SnCO4 (I-4)

SnCO4 was derived from SnSiO4 (I-4; itself made from SiO2 by substitution) by replacing Si by C.

Method
We optimised the atoms and lattice with plane-wave PBE in VASP, keeping the symmetry. We then ran G0W0@PBE (ABINIT) on the result. For comparison we relaxed it with the machine-learned potential MACE-MPA-0+D3(BJ).

Computing times, on virtual CPUs of a shared server
Method | k-points | One run
PBE (VASP) | 6×6×6 | not given
r2SCAN (GPAW) | 6×6×6 | 2 min on 2 CPUs
HSE06@PBE (GPAW) | 3×3×3 | 32 s on 2 CPUs
G0W0@PBE (ABINIT) | 3×3×3 | not given
MACE-MPA-0+D3(BJ) | n/a | under 1 s on 1 CPU
One run is the wall time to compute the 6-atom cell from scratch, at fixed geometry with those k-points, plus any analysis of its bands, orbitals and charges, which differs between methods.

The G0W0@PBE k-mesh misses a band edge, which was reached by a step of 0.16 eV along the PBE bands. The formation energy's elemental references include diamond-cubic C.

Structure
The crystal is tetragonal (I-4). Its primitive cell in JSON:
{"lattice_angstrom": [[-2.4209, 2.4209, 3.3627], [2.4209, -2.4209, 3.3627], [2.4209, 2.4209, -3.3627]], "species": ["O", "O", "O", "O", "C", "Sn"], "fractional": [[0.4619, 0.307, 0.4944], [0.0326, 0.5381, 0.8452], [0.693, 0.1874, 0.1548], [0.8126, 0.9674, 0.5056], [0.75, 0.25, 0.5], [0.0, 0.0, 0.0]]}

Properties
Property | PBE | G0W0@PBE | MACE-MPA-0+D3(BJ)
Band gap (eV) | 2.60 | 4.69 | n/a
Formation energy (eV/atom) | −1.197 | n/a | −1.387
Volume per atom (Å³) | 13.14 | n/a | 12.82
Mean static permittivity | 7.6 | n/a | n/a
Bulk modulus (GPa) | 39 | n/a | 36

In PBE the gap is indirect; the valence edge is mainly O p; the conduction edge is mainly O p and Sn s.

Stability
At 0 K, PBE finds no imaginary vibration at the zone centre.